Relaxed structures: LaBiIn2O6

In LaBiIn2O6, every In atom was replaced by Al, Sc or Fe. Each began in the structure of LaBiIn2O6, and the atoms and the lattice relaxed within its symmetry.

LaBiAl2O6 (Imm2), relaxed in r2SCAN (VASP):
{"group": "Imm2", "cell": {"a": 5.371, "b": 7.542, "c": 5.414}, "sites": [["Al", "4d", 0, 0.2468, 0.0023], ["Bi", "2b", 0, 0.5, 0.5606], ["La", "2a", 0, 0, 0.5111], ["O", "2a", 0, 0, 0.9561], ["O", "2b", 0, 0.5, 0.0082], ["O", "8e", 0.2457, 0.2733, 0.7398]]}

LaBiAl2O6 (Imm2), relaxed in PBEsol (VASP):
{"group": "Imm2", "cell": {"a": 5.339, "b": 7.515, "c": 5.381}, "sites": [["Al", "4d", 0, 0.2496, 0.0009], ["Bi", "2b", 0, 0.5, 0.5246], ["La", "2a", 0, 0, 0.502], ["O", "2a", 0, 0, 0.944], ["O", "2b", 0, 0.5, 0.055], ["O", "8e", 0.2452, 0.2827, 0.7431]]}

LaBiSc2O6 (Pmn21), relaxed in PBEsol (VASP):
{"group": "Pmn2_1", "cell": {"a": 8.031, "b": 5.818, "c": 5.584}, "sites": [["Bi", "2a", 0, 0.7113, 0.5076], ["La", "2a", 0, 0.1978, 0.9849], ["O", "2a", 0, 0.2741, 0.3997], ["O", "2a", 0, 0.7929, 0.1119], ["O", "4b", 0.1925, 0.9462, 0.6922], ["O", "4b", 0.2015, 0.4438, 0.8081], ["Sc", "4b", 0.2481, 0.2571, 0.4976]]}

LaBiFe2O6 (Pmn21), spin-polarized, relaxed in PBEsol (VASP) (doubtful):
{"group": "Pmn2_1", "cell": {"a": 7.624, "b": 5.433, "c": 5.427}, "sites": [["Bi", "2a", 0, 0.7082, 0.5153], ["Fe", "4b", 0.2493, 0.7532, 0.9997], ["La", "2a", 0, 0.2238, 0.9967], ["O", "2a", 0, 0.265, 0.4389], ["O", "2a", 0, 0.758, 0.0718], ["O", "4b", 0.2126, 0.9701, 0.7193], ["O", "4b", 0.2136, 0.4799, 0.7697]]}

LaBiSc2O6 (Pmn21), held on the lattice of LaBiIn2O6, relaxed in r2SCAN (VASP):
{"group": "Pmn2_1", "cell": {"a": 8.206, "b": 6.012, "c": 5.654}, "sites": [["Bi", "2a", 0, 0.7278, 0.507], ["La", "2a", 0, 0.1939, 0.9831], ["O", "2a", 0, 0.2686, 0.3979], ["O", "2a", 0, 0.798, 0.1149], ["O", "4b", 0.19, 0.9456, 0.6905], ["O", "4b", 0.2016, 0.4414, 0.811], ["Sc", "4b", 0.2465, 0.264, 0.497]]}

LaBiSc2O6 (Pmn21), held on the lattice of LaBiIn2O6, relaxed in PBEsol (VASP):
{"group": "Pmn2_1", "cell": {"a": 8.165, "b": 6.003, "c": 5.63}, "sites": [["Bi", "2a", 0, 0.7232, 0.5072], ["La", "2a", 0, 0.1906, 0.982], ["O", "2a", 0, 0.2718, 0.3971], ["O", "2a", 0, 0.7982, 0.1142], ["O", "4b", 0.1904, 0.9459, 0.6922], ["O", "4b", 0.2009, 0.4409, 0.8113], ["Sc", "4b", 0.2466, 0.2643, 0.4964]]}
